Computed properties of MgTiVO4 (Cm)

This crystal was built from MnTiVS4 (Cm) by replacing S by O, then replacing Mn by Mg.

How was it computed?
r2SCAN: meta-GGA DFT (VASP), gave the structure
PBEsol: plane-wave DFT (VASP), relaxed for itself
MACE-MPA-0: machine-learned potential, relaxed for itself

Computing times, on virtual CPUs of a shared Intel Xeon server
Method | k-points | One run
r2SCAN (VASP) | 12×8×12 | 5.7 min on 16 CPUs
PBEsol (VASP) | 12×8×12 | 3.3 min on 6 CPUs
MACE-MPA-0 | n/a | under 1 s on 1 CPU
One run is the wall time to compute the 7-atom cell from scratch, at fixed geometry with those k-points, plus any analysis of its bands, orbitals and charges, which differs between methods.

r2SCAN tends to overstate a metal's moments. r2SCAN often misses the gap of magnetic compounds like this one. The density of states is a broadened average over interpolated bands, and can be 20% or more from the value at the Fermi level itself. Bulk MgTiVO4 was computed with parallel spins. At its relaxed geometry under PBEsol, one antiparallel start ends about 55 meV per magnetic atom lower, so the moment, gap and stability given are not the ground state's. That test may not hold for r2SCAN, which finds much larger moments.

Where are the atoms?
The crystal is monoclinic (Cm). Its primitive cell in POSCAR format:
MgTiVO4
1.0
0 0 2.9429
0.2658 -5.1847 0
4.6287 2.6283 -1.4714
O Ti V Mg
4 1 1 1
Direct
0.8998 0.3191 0.7997
0.6171 0.3191 0.2343
0.3964 0.741 0.7929
0.1365 0.8677 0.2731
0.5402 0.604 0.0803
0.2588 0.315 0.5176
0.9666 0.0184 0.9332

What does the calculation predict?
Method | Formation energy (eV/atom) | Spin moment per atom (μB) | Volume per atom (Å³) | Density of states at E_F (states/eV per atom)
r2SCAN | −2.927 | 0.34 | 10.38 | 0.16
PBEsol | −2.659 | 0.30 | 10.09 | 0.41
MACE-MPA-0 | n/a | n/a | 10.83 | n/a

It has no band gap in r2SCAN, and the states at the Fermi level are mainly V d and Ti d. PBEsol+DMFT in the program w2dynamics has no result, as it moved more charge than its fixed density allows.

What is known of its stability?
At 0 K, MACE-MPA-0 finds it unstable against strain.